Computed properties of Hg5Zn3S7Se (P3m1)

Hg5Zn3S7Se was built from Cd5Zn3S7Se (P3m1; itself made from CdS by substitution) by replacing Cd by Hg.

Structure relaxed by PBE in the program VASP. Relaxed separately: the machine-learned potential PET-OMat-S.

Computing times, on virtual CPUs of a shared server
Method | k-points | One run
PBE (VASP) | 9×9×1 | 3.7 min on 2 CPUs
PET-OMat-S | n/a | under 1 s on 1 CPU
One run is the wall time to compute the 16-atom cell from scratch, at fixed geometry with those k-points, plus any analysis of its bands, orbitals and charges, which differs between methods.

The formation energy's elemental references include the S8 molecule.

The crystal is trigonal, P3m1 (No. 156), with a = 4.098 Å, c = 27.265 Å. Its sites are S 1b (1/3, 2/3, 0.2075), 1a (0, 0, 0.0964), 1b (1/3, 2/3, 0.4690), 1a (0, 0, 0.3381), 1b (1/3, 2/3, 0.7315), 1a (0, 0, 0.5999), 1a (0, 0, 0.8431); Zn 1b (1/3, 2/3, 0.1213), 1b (1/3, 2/3, 0.8675), 1a (0, 0, 0.7564); Se 1b (1/3, 2/3, 0.9586); Hg 1a (0, 0, 0.0029), 1b (1/3, 2/3, 0.3750), 1a (0, 0, 0.2443), 1b (1/3, 2/3, 0.6368), 1a (0, 0, 0.5058).

At 0 K, PET-OMat-S finds no imaginary vibration in a supercell of 64 atoms.

Formation energy (eV/atom): PBE gives −0.334, PET-OMat-S gives −0.342
Volume per atom (Å³): PBE gives 24.78, PET-OMat-S gives 24.77
Bulk modulus (GPa): PET-OMat-S gives 52

It has no band gap in PBE. In GPAW, PBE gives a formation energy of −0.379 eV/atom. The force field Stillinger-Weber disagrees on the bulk modulus, giving 78 GPa.